Relaxed structures: GeSi3

Films of GeSi3 with (11-20) faces were cut to different thicknesses. Hydrogen caps every broken bond. Indices refer to the conventional cell of the ordered crystal (R3m). On the cubic axes of the simpler crystal in which Si and Ge aren't told apart, (11-20) is of the type {110}. The in-plane lattice was held at the bulk's, and all atoms relaxed.

The (11-20) surface of GeSi3 (R3m), 9.7 Å film, hydrogen-capped, relaxed in PBEsol:
28
Lattice="6.7157 0 0 -2.2416 6.3353 0 0 0 23.2984" pbc="T T F"
H 4.057 1.821 6.505
H 2.684 5.283 6.535
H 0.374 2.051 6.601
H -0.377 5.078 6.602
Si 1.106 1.565 7.827
Ge 3.345 2.378 7.764
Si 3.391 4.754 7.756
Si -1.127 5.554 7.821
Si 4.499 1.592 9.698
Si -0.006 2.38 9.728
Si -0.021 4.74 9.728
Ge 2.243 5.539 9.698
Si 1.093 1.574 11.649
Ge 3.358 2.371 11.649
Si 3.381 4.76 11.649
Si -1.12 5.545 11.649
Si 4.499 1.592 13.6
Si -0.006 2.38 13.57
Si -0.021 4.74 13.571
Ge 2.243 5.539 13.601
Si 1.106 1.565 15.471
Ge 3.345 2.378 15.534
Si 3.391 4.754 15.542
Si -1.127 5.554 15.477
H 0.374 2.051 16.697
H -0.377 5.078 16.697
H 4.057 1.821 16.793
H 2.684 5.283 16.763

The (11-20) surface of GeSi3 (R3m), 11.6 Å film, hydrogen-capped, relaxed in PBEsol:
32
Lattice="6.7157 0 0 -2.2416 6.3353 0 0 0 25.2384" pbc="T T F"
H 4.053 1.82 6.501
H 2.688 5.283 6.529
H 0.371 2.051 6.609
H -0.374 5.08 6.608
Si 1.106 1.565 7.833
Ge 3.346 2.378 7.762
Si 3.391 4.755 7.752
Si -1.128 5.554 7.825
Si 4.5 1.591 9.696
Si -0.006 2.38 9.735
Si -0.022 4.741 9.733
Ge 2.242 5.539 9.693
Ge 3.359 2.372 11.644
Si 3.38 4.76 11.642
Si 1.094 1.574 11.656
Si -1.122 5.545 11.654
Si 4.501 1.592 13.596
Si -0.001 2.378 13.585
Si -0.027 4.741 13.583
Ge 2.238 5.54 13.594
Si 1.099 1.573 15.506
Ge 3.363 2.372 15.546
Si 3.379 4.759 15.543
Si -1.126 5.548 15.504
Si -0.007 2.387 17.413
Si -0.015 4.733 17.406
Si 4.512 1.587 17.486
Ge 2.225 5.546 17.476
H 0.746 1.912 18.631
H -0.749 5.219 18.63
H 3.809 2.115 18.71
H 2.932 4.987 18.737
